Relaxed structures: Y6ScAlN8

In Y6ScAlN8, every Al atom was replaced by B, Ga or In. Each began in the structure of Y6ScAlN8, and the atoms and the lattice relaxed within its symmetry.

Y6ScBN8 (P2/m), unstable to distortion according to a learned potential, relaxed in PBEsol (VASP):
{"group": "P2/m", "cell": {"a": 5.936, "b": 3.257, "c": 10.881, "beta": 98.05}, "sites": [["B", "1e", 0.5, 0.5, 0], ["N", "2m", 0.1373, 0, 0.3687], ["N", "2m", 0.3963, 0, 0.095], ["N", "2n", 0.0862, 0.5, 0.8788], ["N", "2n", 0.3675, 0.5, 0.632], ["Sc", "1a", 0, 0, 0], ["Y", "1f", 0, 0.5, 0.5], ["Y", "1g", 0.5, 0, 0.5], ["Y", "2m", 0.2405, 0, 0.7656], ["Y", "2n", 0.2662, 0.5, 0.2368]]}
